Relaxed structures: MgPt2Si2

In MgPt2Si2, every Mg atom was replaced by Al, Sc or Zn. Each began in the structure of MgPt2Si2, and the atoms and the lattice relaxed within its symmetry.

MgPt2Si2 (C2/m), relaxed in AM05 (VASP):
{"group": "C2/m", "cell": {"a": 5.453, "b": 6.83, "c": 4.812, "beta": 114.78}, "sites": [["Mg", "2a", 0, 0, 0], ["Pt", "4h", 0, 0.2088, 0.5], ["Si", "4i", 0.1027, 0.5, 0.2746]]}

MgPt2Si2 (C2/m), relaxed in SOGGA11 (VASP):
{"group": "C2/m", "cell": {"a": 5.523, "b": 6.795, "c": 4.911, "beta": 114.79}, "sites": [["Mg", "2a", 0, 0, 0], ["Pt", "4h", 0, 0.2098, 0.5], ["Si", "4i", 0.1049, 0.5, 0.271]]}

MgPt2Si2 (C2/m), relaxed in HSE06 (our DFT code):
{"group": "C2/m", "cell": {"a": 5.481, "b": 6.85, "c": 4.808, "beta": 114.66}, "sites": [["Mg", "2a", 0, 0, 0], ["Pt", "4h", 0, 0.2085, 0.5], ["Si", "4i", 0.1044, 0.5, 0.2759]]}

MgPt2Si2 (C2/m), relaxed in HSE12 (our DFT code):
{"group": "C2/m", "cell": {"a": 5.473, "b": 6.844, "c": 4.799, "beta": 114.64}, "sites": [["Mg", "2a", 0, 0, 0], ["Pt", "4h", 0, 0.2085, 0.5], ["Si", "4i", 0.1044, 0.5, 0.2762]]}

MgPt2Si2 (C2/m), relaxed in WC (SIESTA):
{"group": "C2/m", "cell": {"a": 5.513, "b": 6.859, "c": 4.846, "beta": 115.01}, "sites": [["Mg", "2a", 0, 0, 0], ["Pt", "4h", 0, 0.2088, 0.5], ["Si", "4i", 0.1028, 0.5, 0.2726]]}

AlPt2Si2 (C2/m), unstable to distortion according to a learned potential, relaxed in PBEsol (our DFT code):
{"group": "C2/m", "cell": {"a": 5.471, "b": 6.854, "c": 4.545, "beta": 110.62}, "sites": [["Al", "2a", 0, 0, 0], ["Pt", "4h", 0, 0.202, 0.5], ["Si", "4i", 0.1019, 0.5, 0.2724]]}

AlPt2Si2 (C2/m), unstable to distortion according to a learned potential, relaxed in AM05 (VASP):
{"group": "C2/m", "cell": {"a": 5.445, "b": 6.851, "c": 4.543, "beta": 110.7}, "sites": [["Al", "2a", 0, 0, 0], ["Pt", "4h", 0, 0.202, 0.5], ["Si", "4i", 0.1013, 0.5, 0.2725]]}

AlPt2Si2 (C2/m), unstable to distortion according to a learned potential, relaxed in SOGGA11 (VASP):
{"group": "C2/m", "cell": {"a": 5.555, "b": 6.82, "c": 4.572, "beta": 110.01}, "sites": [["Al", "2a", 0, 0, 0], ["Pt", "4h", 0, 0.2015, 0.5], ["Si", "4i", 0.1044, 0.5, 0.2701]]}

AlPt2Si2 (C2/m), unstable to distortion according to a learned potential, relaxed in r2SCAN+SOC (our DFT code):
{"group": "C2/m", "cell": {"a": 5.482, "b": 6.863, "c": 4.521, "beta": 109.36}, "sites": [["Al", "2a", 0, 0, 0], ["Pt", "4h", 0, 0.2016, 0.5], ["Si", "4i", 0.1044, 0.5, 0.2713]]}

AlPt2Si2 (C2/m), unstable to distortion according to a learned potential, relaxed in HSE06 (our DFT code):
{"group": "C2/m", "cell": {"a": 5.509, "b": 6.845, "c": 4.533, "beta": 110.64}, "sites": [["Al", "2a", 0, 0, 0], ["Pt", "4h", 0, 0.2016, 0.5], ["Si", "4i", 0.103, 0.5, 0.2732]]}

AlPt2Si2 (C2/m), unstable to distortion according to a learned potential, relaxed in HSE12 (our DFT code):
{"group": "C2/m", "cell": {"a": 5.501, "b": 6.835, "c": 4.527, "beta": 110.63}, "sites": [["Al", "2a", 0, 0, 0], ["Pt", "4h", 0, 0.2016, 0.5], ["Si", "4i", 0.1032, 0.5, 0.2732]]}

ScPt2Si2 (C2/m), relaxed in PBEsol (our DFT code):
{"group": "C2/m", "cell": {"a": 5.394, "b": 6.649, "c": 5.142, "beta": 117.96}, "sites": [["Pt", "4h", 0, 0.2184, 0.5], ["Sc", "2a", 0, 0, 0], ["Si", "4i", 0.0964, 0.5, 0.2564]]}

ScPt2Si2 (C2/m), relaxed in AM05 (VASP):
{"group": "C2/m", "cell": {"a": 5.387, "b": 6.629, "c": 5.143, "beta": 117.94}, "sites": [["Pt", "4h", 0, 0.2187, 0.5], ["Sc", "2a", 0, 0, 0], ["Si", "4i", 0.0966, 0.5, 0.2563]]}

ScPt2Si2 (C2/m), relaxed in SOGGA11 (VASP):
{"group": "C2/m", "cell": {"a": 5.451, "b": 6.657, "c": 5.218, "beta": 117.61}, "sites": [["Pt", "4h", 0, 0.2183, 0.5], ["Sc", "2a", 0, 0, 0], ["Si", "4i", 0.0984, 0.5, 0.256]]}

ScPt2Si2 (C2/m), relaxed in r2SCAN+SOC (our DFT code):
{"group": "C2/m", "cell": {"a": 5.413, "b": 6.659, "c": 5.158, "beta": 117.79}, "sites": [["Pt", "4h", 0, 0.2184, 0.5], ["Sc", "2a", 0, 0, 0], ["Si", "4i", 0.0979, 0.5, 0.2565]]}

ScPt2Si2 (C2/m), relaxed in HSE06 (our DFT code):
{"group": "C2/m", "cell": {"a": 5.407, "b": 6.676, "c": 5.138, "beta": 117.85}, "sites": [["Pt", "4h", 0, 0.2176, 0.5], ["Sc", "2a", 0, 0, 0], ["Si", "4i", 0.0975, 0.5, 0.2583]]}

ScPt2Si2 (C2/m), relaxed in HSE12 (our DFT code):
{"group": "C2/m", "cell": {"a": 5.401, "b": 6.673, "c": 5.126, "beta": 117.84}, "sites": [["Pt", "4h", 0, 0.2172, 0.5], ["Sc", "2a", 0, 0, 0], ["Si", "4i", 0.0974, 0.5, 0.2589]]}

ZnPt2Si2 (C2/m), relaxed in SOGGA11 (VASP):
{"group": "C2/m", "cell": {"a": 5.499, "b": 6.794, "c": 4.624, "beta": 109.51}, "sites": [["Pt", "4h", 0, 0.206, 0.5], ["Si", "4i", 0.1102, 0.5, 0.2701], ["Zn", "2a", 0, 0, 0]]}

ZnPt2Si2 (C2/m), relaxed in r2SCAN+SOC (our DFT code):
{"group": "C2/m", "cell": {"a": 5.47, "b": 6.818, "c": 4.513, "beta": 107.97}, "sites": [["Pt", "4h", 0, 0.2049, 0.5], ["Si", "4i", 0.1132, 0.5, 0.2727], ["Zn", "2a", 0, 0, 0]]}

ZnPt2Si2 (C2/m), relaxed in HSE12 (our DFT code):
{"group": "C2/m", "cell": {"a": 5.461, "b": 6.811, "c": 4.538, "beta": 109.18}, "sites": [["Pt", "4h", 0, 0.2058, 0.5], ["Si", "4i", 0.1114, 0.5, 0.2741], ["Zn", "2a", 0, 0, 0]]}

ZnPt2Si2 (C2/m), relaxed in WC (SIESTA):
{"group": "C2/m", "cell": {"a": 5.48, "b": 6.852, "c": 4.518, "beta": 108.54}, "sites": [["Pt", "4h", 0, 0.2046, 0.5], ["Si", "4i", 0.1131, 0.5, 0.2713], ["Zn", "2a", 0, 0, 0]]}

ZnPt2Si2 (C2/m), held on the lattice of MgPt2Si2, relaxed in r2SCAN (our DFT code):
{"group": "C2/m", "cell": {"a": 5.488, "b": 6.85, "c": 4.811, "beta": 114.37}, "sites": [["Pt", "4h", 0, 0.2069, 0.5], ["Si", "4i", 0.1009, 0.5, 0.2742], ["Zn", "2a", 0, 0, 0]]}

ZnPt2Si2 (C2/m), held on the lattice of MgPt2Si2, relaxed in PBEsol (our DFT code):
{"group": "C2/m", "cell": {"a": 5.468, "b": 6.835, "c": 4.817, "beta": 114.72}, "sites": [["Pt", "4h", 0, 0.2067, 0.5], ["Si", "4i", 0.0979, 0.5, 0.2739], ["Zn", "2a", 0, 0, 0]]}

ZnPt2Si2 (C2/m), held on the lattice of MgPt2Si2, relaxed in AM05 (VASP):
{"group": "C2/m", "cell": {"a": 5.453, "b": 6.83, "c": 4.812, "beta": 114.78}, "sites": [["Pt", "4h", 0, 0.2066, 0.5], ["Si", "4i", 0.0975, 0.5, 0.2743], ["Zn", "2a", 0, 0, 0]]}

ZnPt2Si2 (C2/m), held on the lattice of MgPt2Si2, relaxed in SOGGA11 (VASP):
{"group": "C2/m", "cell": {"a": 5.523, "b": 6.795, "c": 4.911, "beta": 114.79}, "sites": [["Pt", "4h", 0, 0.2079, 0.5], ["Si", "4i", 0.0995, 0.5, 0.27], ["Zn", "2a", 0, 0, 0]]}

ZnPt2Si2 (C2/m), held on the lattice of MgPt2Si2, relaxed in r2SCAN+SOC (our DFT code):
{"group": "C2/m", "cell": {"a": 5.48, "b": 6.829, "c": 4.812, "beta": 114.16}, "sites": [["Pt", "4h", 0, 0.2069, 0.5], ["Si", "4i", 0.1005, 0.5, 0.2732], ["Zn", "2a", 0, 0, 0]]}

ZnPt2Si2 (C2/m), held on the lattice of MgPt2Si2, relaxed in HSE06 (our DFT code):
{"group": "C2/m", "cell": {"a": 5.482, "b": 6.85, "c": 4.807, "beta": 114.68}, "sites": [["Pt", "4h", 0, 0.2071, 0.5], ["Si", "4i", 0.1003, 0.5, 0.2752], ["Zn", "2a", 0, 0, 0]]}

ZnPt2Si2 (C2/m), held on the lattice of MgPt2Si2, relaxed in HSE12 (our DFT code):
{"group": "C2/m", "cell": {"a": 5.474, "b": 6.844, "c": 4.799, "beta": 114.66}, "sites": [["Pt", "4h", 0, 0.2072, 0.5], ["Si", "4i", 0.1006, 0.5, 0.2754], ["Zn", "2a", 0, 0, 0]]}
